Relaxed structures: ZrSn2Se6

In ZrSn2Se6, a fraction x of the Sn atoms was replaced by Mo. Every composition used one cell of 18 atoms with 4 of these sites, and the atoms and the lattice relaxed.

ZrSn2Se6 (P-31c), relaxed in rev-vdW-DF2 (VASP):
{"group": "P-31c", "cell": {"a": 6.691, "c": 12.196}, "sites": [["Se", "12i", 0.0024, 0.3363, 0.3807], ["Sn", "2a", 0, 0, 0.25], ["Sn", "2d", "1/3", "2/3", 0.75], ["Zr", "2c", "1/3", "2/3", 0.25]]}
